Triclinic ZnAuAg3 from first principles

This crystal was built from Au2Ag3 (C2/m) by replacing 50% of the Au by Zn in an ordered pattern, then rearranging the Zn and Au atoms into a pattern of space group P1.

Method
Structure relaxed by r2SCAN in our DFT code. Relaxed separately: PBEsol (our DFT code) and the machine-learned potential PET-MAD-S 1.6.

Computing times, on virtual CPUs of a shared Intel Xeon server
Method | k-points | One run
r2SCAN (our DFT code) | 6×6×6 | 4.1 min on 12 CPUs
r2SCAN (VASP) | 6×6×6 | not given
PBEsol (our DFT code) | 6×6×6 | 3 min on 8 CPUs
HSE06 (our DFT code) | 6×6×6 | 8.6 min on 16 CPUs
PET-MAD-S 1.6 | n/a | under 1 s on 1 CPU
One run is the wall time to compute the 15-atom cell from scratch, at fixed geometry with those k-points, plus any analysis of its bands, orbitals and charges, which differs between methods.

The density of states is a broadened average over interpolated bands, and can be 20% or more from the value at the Fermi level itself. The k-mesh alone can make changes of about 3% in the density of states, so its trend here is hardly resolved.

Structure
The crystal is triclinic (P1). Its primitive cell in POSCAR format:
ZnAuAg3
1.0
-4.4217 -0.0203 4.5459
4.5745 0.0098 4.6459
4.5183 6.0778 0.0427
Ag Zn Au
9 3 3
Direct
0.9965 0.9964 0.9949
0.3434 0.67 0.6668
0.6731 0.3287 0.3391
0.7962 0.4034 0.9995
0.1412 0.0614 0.6735
0.4712 0.7347 0.3262
0.2093 0.6005 0.999
0.5346 0.2547 0.6758
0.8609 0.9381 0.3267
0.3942 0.203 0.9973
0.7357 0.8617 0.6639
0.6083 0.7962 0.0032
0.0626 0.5361 0.3287
0.9412 0.4696 0.6747
0.2807 0.1291 0.3306

Properties
Property | Method and value
Formation energy (eV/atom) | r2SCAN gives −0.053, PBEsol gives −0.062, PET-MAD-S 1.6 gives −0.050
Volume per atom (Å³) | r2SCAN gives 16.71, PBEsol gives 16.20, PET-MAD-S 1.6 gives 16.79
Bulk modulus (GPa) | PET-MAD-S 1.6 gives 92
Density of states within 0.4 eV of E_F (states/eV per atom) | r2SCAN gives 0.25, PBEsol gives 0.26

It has no band gap in r2SCAN. It has none in HSE06 either.

Stability
At 0 K, PET-MAD-S 1.6 finds no imaginary vibration in a supercell of 60 atoms. In r2SCAN another ordering, of space group Cm, lies 13 meV/atom lower.